Relaxed structures: HfZrC2

In HfZrC2, every Hf atom was replaced by Al or V. Each began in the structure of HfZrC2, and the atoms and the lattice relaxed within its symmetry.

AlZrC2 (R-3m), held on the lattice of HfZrC2, relaxed in PBEsol (our DFT code):
{"group": "R-3m", "cell": {"a": 3.28, "c": 16.064}, "sites": [["Al", "3a", 0, 0, 0], ["C", "6c", 0, 0, 0.2527], ["Zr", "3b", 0, 0, 0.5]]}

AlZrC2 (R-3m), held on the lattice of HfZrC2, relaxed in PBE (VASP):
{"group": "R-3m", "cell": {"a": 3.309, "c": 16.205}, "sites": [["Al", "3a", 0, 0, 0], ["C", "6c", 0, 0, 0.2528], ["Zr", "3b", 0, 0, 0.5]]}

AlZrC2 (R-3m), held on the lattice of HfZrC2, relaxed in r2SCAN (our DFT code):
{"group": "R-3m", "cell": {"a": 3.306, "c": 16.197}, "sites": [["Al", "3a", 0, 0, 0], ["C", "6c", 0, 0, 0.2528], ["Zr", "3b", 0, 0, 0.5]]}
